Orthorhombic NaNiTi2O6 from first principles

The starting structure is that of LiFeSi2O6 (C222), with Fe replaced by Ni, Li replaced by Na, and Si replaced by Ti.

VASP relaxed the atoms and the lattice in PBE+U, with PBE PAW potentials (O, Na_pv, Ti_pv, Ni_pv), a 520 eV cutoff, Gaussian smearing of 0.05 eV, U = 6.2 eV on Ni d and 5×5×4 k-points along the computed cell's own vectors. r2SCAN was run once at that geometry, with no U, from the same starting spins. The spins are collinear and spin–orbit coupling is left out, so no moment has an orbital part. An atom's moment is the part within a sphere round it, so the atoms' moments needn't add up to the cell's. In a test, such moments on V to Ni lay typically 0.2 to 0.4 μB from measured ordered moments. In a test, a search of spin orders like the one below ended with antiparallel spins for three in four known antiferromagnets, and with parallel ones for seven in eight ferromagnets.

Computing times, on virtual CPUs of a shared server
Method | k-points | Work | Runs | Total CPU time
PBE+U (VASP) | 5×5×4 | 1 cell of 10 atoms, relaxed | 12 | 5.5 h
r2SCAN (VASP) | 5×5×4 | 1 cell of 10 atoms, fixed geometry | 1 | 21 min
A total includes any relaxation, mostly from another method's geometry, and further runs for band edges, spin states, other properties or references, whose cells and meshes can differ.

The PBE+U formation energy is against the pure elements, each relaxed by the same method but with no U on Ni. It includes the fitted corrections of Wang et al. (2021) that the Materials Project uses: −0.687 eV for each O and −2.541 eV for each Ni. In a test on known compounds, such values lay typically 0.05 eV per atom from measured enthalpies, and over 0.18 in one case of ten. It doesn't show whether the crystal is stable against other compounds.

Property | Method and value
Net spin moment of the 10-atom cell | PBE+U gives 3.00 μB, r2SCAN gives 3.00 μB
Formation energy | PBE+U gives −2.579 eV/atom
Volume | PBE+U gives 17.92 Å³ per atom

In PBE+U the state given has parallel spins, and a gap at the computed k-points. Its spins started with sizes of 0.6 μB on Ti and 1 μB on Ni. The crystal was first relaxed from a start with parallel spins, and two other patterns of signs were then tried at that geometry. The first state is the one given. The nearest other had antiparallel spins that cancel, and lay within 1 meV per atom of Ni of it, above or below. So small a difference leaves the true order open. The relaxation kept the symmetry of the atoms and their starting spins. Any distortions of under 0.02 Å were then averaged out.

The crystal is orthorhombic (C222). Its 10-atom cell in fractional coordinates:
a, b, c = 5.775, 5.775, 6.044 Å; α, β, γ = 90°, 90°, 117.28°
O 0.1994 0.4075 0.1606
O 0.5925 0.8006 0.8394
O 0.2139 0.7861 0.5
O 0.7861 0.2139 0.5
O 0.4075 0.1994 0.8394
O 0.8006 0.5925 0.1606
Na 0 0 0
Ti 0.5 0 0.6646
Ti 0 0.5 0.3354
Ni 0.5 0.5 0

Spin moments in μB, in the same order of atoms:
PBE+U: 0.15 0.15 0.01 0.01 0.15 0.15 0.00 0.06 0.06 2.13
r2SCAN: 0.18 0.18 0.02 0.02 0.18 0.18 0.00 0.06 0.06 1.98